Relaxed structures: ScMnNi4In2

Biaxial strain was applied to ScMnNi4In2 in the (0001) plane. Positive strain is tensile. Indices refer to the conventional cell of the ordered crystal (R-3m). On the cubic axes of the simpler crystal in which Sc and Mn aren't told apart, (0001) is of the type {111}. The atoms and the rest of the lattice relaxed, so that the only stress is the imposed one.

ScMnNi4In2 (R-3m), -1.5% biaxial strain in the (0001) plane, spin-polarized, relaxed in PBE (VASP):
{"group": "R-3m", "cell": {"a": 4.301, "c": 21.629}, "sites": [["In", "6c", 0, 0, 0.2484], ["Mn", "3b", 0, 0, 0.5], ["Ni", "6c", 0, 0, 0.1275], ["Ni", "6c", 0, 0, 0.3782], ["Sc", "3a", 0, 0, 0]]}

ScMnNi4In2 (R-3m), -0.75% biaxial strain in the (0001) plane, spin-polarized, relaxed in PBE (VASP):
{"group": "R-3m", "cell": {"a": 4.333, "c": 21.509}, "sites": [["In", "6c", 0, 0, 0.2486], ["Mn", "3b", 0, 0, 0.5], ["Ni", "6c", 0, 0, 0.1271], ["Ni", "6c", 0, 0, 0.3785], ["Sc", "3a", 0, 0, 0]]}

ScMnNi4In2 (R-3m), +0.75% biaxial strain in the (0001) plane, spin-polarized, relaxed in PBE (VASP):
{"group": "R-3m", "cell": {"a": 4.399, "c": 21.3}, "sites": [["In", "6c", 0, 0, 0.2489], ["Mn", "3b", 0, 0, 0.5], ["Ni", "6c", 0, 0, 0.1264], ["Ni", "6c", 0, 0, 0.379], ["Sc", "3a", 0, 0, 0]]}

ScMnNi4In2 (R-3m), +1.5% biaxial strain in the (0001) plane, spin-polarized, relaxed in PBE (VASP):
{"group": "R-3m", "cell": {"a": 4.432, "c": 21.21}, "sites": [["In", "6c", 0, 0, 0.2491], ["Mn", "3b", 0, 0, 0.5], ["Ni", "6c", 0, 0, 0.1261], ["Ni", "6c", 0, 0, 0.3791], ["Sc", "3a", 0, 0, 0]]}

ScMnNi4In2 (R-3m), +1.5% biaxial strain in the (0001) plane, other dimensions held, spin-polarized, relaxed in PBE (VASP):
{"group": "R-3m", "cell": {"a": 4.432, "c": 21.4}, "sites": [["In", "6c", 0, 0, 0.249], ["Mn", "3b", 0, 0, 0.5], ["Ni", "6c", 0, 0, 0.1263], ["Ni", "6c", 0, 0, 0.3792], ["Sc", "3a", 0, 0, 0]]}
